Crystal record: Al3V3As8 (R3)

This crystal was modelled from Al3V3N8 (R3; itself made from Ge3N4 by substitution) by replacing N by As.

PBEsol: plane-wave DFT (VASP), gave the structure
PET-OMat-S: machine-learned potential, relaxed for itself
LAK: meta-GGA DFT (VASP), at the PBEsol geometry

Computing times, on virtual CPUs of a shared server
Method | k-points | One run
PBEsol (VASP) | 5×5×5 | 3.7 min on 8 CPUs
LAK (VASP) | 5×5×5 | 11 min on 8 CPUs
PET-OMat-S | n/a | under 1 s on 1 CPU
One run is the wall time to compute the 14-atom cell from scratch, at fixed geometry with those k-points, plus any analysis of its bands, orbitals and charges, which differs between methods.

An atom moved by 0.9 Å as the cell relaxed, so its bonds may not be those that it was built with. The spins were started parallel, and another order may lie lower.

The crystal is trigonal (R3). Its primitive cell in extended XYZ format, in Å:
14
Lattice="-6.1408 -3.5454 -2.607 0 7.0907 -2.607 6.1408 -3.5454 -2.607" pbc="T T T"
As 0 0 -7.396
As -2.944 5.355 -3.878
As 0.899 -2.553 -2.367
As 1.762 2.055 -2.367
As -3.165 -5.227 -3.878
As 0 0 -4.915
As 6.11 -0.127 -3.878
As -2.661 0.498 -2.367
Al -3.953 -3.028 -3.124
Al 4.599 -1.909 -3.124
Al -0.646 4.937 -3.124
V 1.373 2.055 -4.776
V 1.093 -2.217 -4.776
V -2.467 0.162 -4.776

At 0 K, PET-OMat-S finds no imaginary vibration at the zone centre. In PBEsol it is unstable against its elements.

Property | Method and value
Formation energy (eV/atom) | PBEsol gives 0.108, PET-OMat-S gives 0.017
Spin moment per atom (μB) | PBEsol gives 0.57, LAK gives 0.57
Volume per atom (Å³) | PBEsol gives 24.33, PET-OMat-S gives 25.36
Bulk modulus (GPa) | PET-OMat-S gives 49

It has no band gap in PBEsol, and the states at the Fermi level are mainly V d.